La4Ir4ZnPd3 (P2/m)

La4Ir4ZnPd3 was built from LaIrCu (Imma) by replacing Cu by Pd, then replacing 25% of the Pd by Zn in an ordered pattern.

Method
Structure relaxed by r2SCAN in a DFT program. Relaxed separately: PBEsol and the machine-learned potential PET-OMAD-S.

Computing times, on virtual CPUs of a shared AMD EPYC server
Method | k-points | One run
r2SCAN | 6×6×5 | 3 min on 1 CPU
PBEsol | 6×6×5 | 99 s on 1 CPU
PET-OMAD-S | n/a | under 1 s on 1 CPU
One run is the wall time to compute the 12-atom cell from scratch, at fixed geometry with those k-points, plus any analysis of its bands, orbitals and charges, which differs between methods.

The density of states is a broadened average over interpolated bands, and can be 20% or more from the value at the Fermi level itself.

Structure
The crystal is monoclinic (P2/m). Its primitive cell in POSCAR format:
La4Ir4ZnPd3
1.0
-5.3351 0 0.1428
0 -5.5933 0
-0.2022 0 7.7586
Zn Pd La Ir
1 3 4 4
Direct
0.75 0.25 0.25
0.25 0.75 0.75
0.75 0.75 0.75
0.25 0.25 0.25
0.5005 0.75 0.1237
0.0095 0.25 0.6316
0.9995 0.75 0.3763
0.4905 0.25 0.8684
0.9859 0.5027 0.0051
0.5141 0.9973 0.4949
0.9859 0.9973 0.0051
0.5141 0.5027 0.4949

Properties
Formation energy (eV/atom): r2SCAN gives −0.736, PBEsol gives −0.676, PET-OMAD-S gives −0.751
Volume per atom (Å³): r2SCAN gives 19.28, PBEsol gives 18.71, PET-OMAD-S gives 18.88
Bulk modulus (GPa): r2SCAN gives 140, PBEsol gives 149, PET-OMAD-S gives 136
Density of states within 0.4 eV of E_F (states/eV per atom): r2SCAN gives 0.60, PBEsol gives 0.63
Shear modulus (GPa): r2SCAN gives 40, PBEsol gives 47, PET-OMAD-S gives 40

It has no band gap in r2SCAN, and the states at the Fermi level are mainly Ir d and La d.

Stability
At 0 K, PBEsol finds no imaginary vibration at the zone centre. Its r2SCAN energy of mixing from LaIrPd and LaIrZn in the Imma structure is −25 meV/atom.